Crystal record: MnSnNSb (P3m1)

The starting structure is that of GaN (P6_3mc), with half of the N replaced by Sb and Ga replaced by equal parts of Mn and Sn in one ordered arrangement.

The geometry is from PBEsol (VASP, 520 eV cutoff) under symmetry constraints. Single-point runs followed with r2SCAN (VASP). Values from the machine-learned potential MACE-MPA-0 follow a separate relaxation.

Computing times, on virtual CPUs of a shared server
Method | k-points | One run
PBEsol (VASP) | 12×12×5 | 4.1 min on 2 CPUs
r2SCAN (VASP) | 12×12×5 | 4.9 min on 4 CPUs
MACE-MPA-0 | n/a | under 1 s on 1 CPU
One run is the wall time to compute the 4-atom cell from scratch, at fixed geometry with those k-points, plus any analysis of its bands, orbitals and charges, which differs between methods.

A machine-learned potential finds that this structure, once disturbed, distorts and gains at least 34 meV per atom. The density of states is a broadened average over interpolated bands, and can be 20% or more from the value at the Fermi level itself. The orbitals' densities at the program's own Fermi level add up to more than the PBEsol density of states. Two such values in three are over 10% too low, and some by half. The formation energy's elemental references include antiferromagnetic fcc Mn. The Fermi velocity is from interpolated bands, which at times puts it 10 to 20% too low. The spins were started parallel, and another order may lie lower.

Property | PBEsol | MACE-MPA-0 | r2SCAN
Formation energy (eV/atom) | 0.264 | 0.244 | n/a
Spin moment per atom (μB) | 0.74 | n/a | 0.77
Volume per atom (Å³) | 20.12 | 21.12 | n/a
Bulk modulus (GPa) | n/a | 47 | n/a
Density of states at E_F (states/eV per atom) | 0.33 | n/a | 0.27
Mean Fermi velocity (10⁵ m/s) | 3.5 | n/a | 4.4

It has no band gap in PBEsol.

At 0 K, MACE-MPA-0 finds it unstable, with imaginary vibration in a supercell of 16 atoms (down to 52i cm⁻¹). In PBEsol it is unstable against its elements.

The crystal is trigonal (P3m1). Its primitive cell in fractional coordinates:
a, b, c = 3.505, 3.505, 7.563 Å; α, β, γ = 90°, 90°, 120°
N 0.6667 0.3333 0.3344
Mn 0.6667 0.3333 0.0856
Sn 0 0 0.4545
Sb 0 0 0.8755